Relaxed structures: LiPdGa2

One point defect at a time was put into LiPdGa2: Li vacancy; Pd vacancy. The perfect cell has 32 atoms. Its lattice was held, and the atoms relaxed.

LiPdGa2 (Fm-3m), relaxed in r2SCAN (VASP):
{"group": "Fm-3m", "cell": {"a": 6.111}, "sites": [["Ga", "8c", 0.25, 0.25, 0.25], ["Li", "4b", 0, 0, 0.5], ["Pd", "4a", 0, 0, 0]]}

A neutral Li vacancy in LiPdGa2 (Fm-3m), 32-atom cell, relaxed in r2SCAN (VASP):
{"group": "Fm-3m", "cell": {"a": 12.222}, "sites": [["Ga", "32f", 0.1195, 0.1195, 0.3805], ["Ga", "32f", 0.1257, 0.1257, 0.1257], ["Li", "4a", 0, 0, 0], ["Li", "24d", 0, 0.25, 0.25], ["Pd", "8c", 0.25, 0.25, 0.25], ["Pd", "24e", 0, 0, 0.2475]]}

A neutral Pd vacancy in LiPdGa2 (Fm-3m), 32-atom cell, relaxed in r2SCAN (VASP):
{"group": "Fm-3m", "cell": {"a": 12.222}, "sites": [["Ga", "32f", 0.1202, 0.1202, 0.1202], ["Ga", "32f", 0.1256, 0.1256, 0.3744], ["Li", "8c", 0.25, 0.25, 0.25], ["Li", "24e", 0, 0, 0.255], ["Pd", "4b", 0, 0, 0.5], ["Pd", "24d", 0, 0.25, 0.25]]}

A neutral Pd vacancy in LiPdGa2 (Fm-3m), 32-atom cell, relaxed in PBEsol (VASP):
{"group": "Fm-3m", "cell": {"a": 12.169}, "sites": [["Ga", "32f", 0.1202, 0.1202, 0.1202], ["Ga", "32f", 0.1257, 0.1257, 0.3743], ["Li", "8c", 0.25, 0.25, 0.25], ["Li", "24e", 0, 0, 0.2553], ["Pd", "4b", 0, 0, 0.5], ["Pd", "24d", 0, 0.25, 0.25]]}
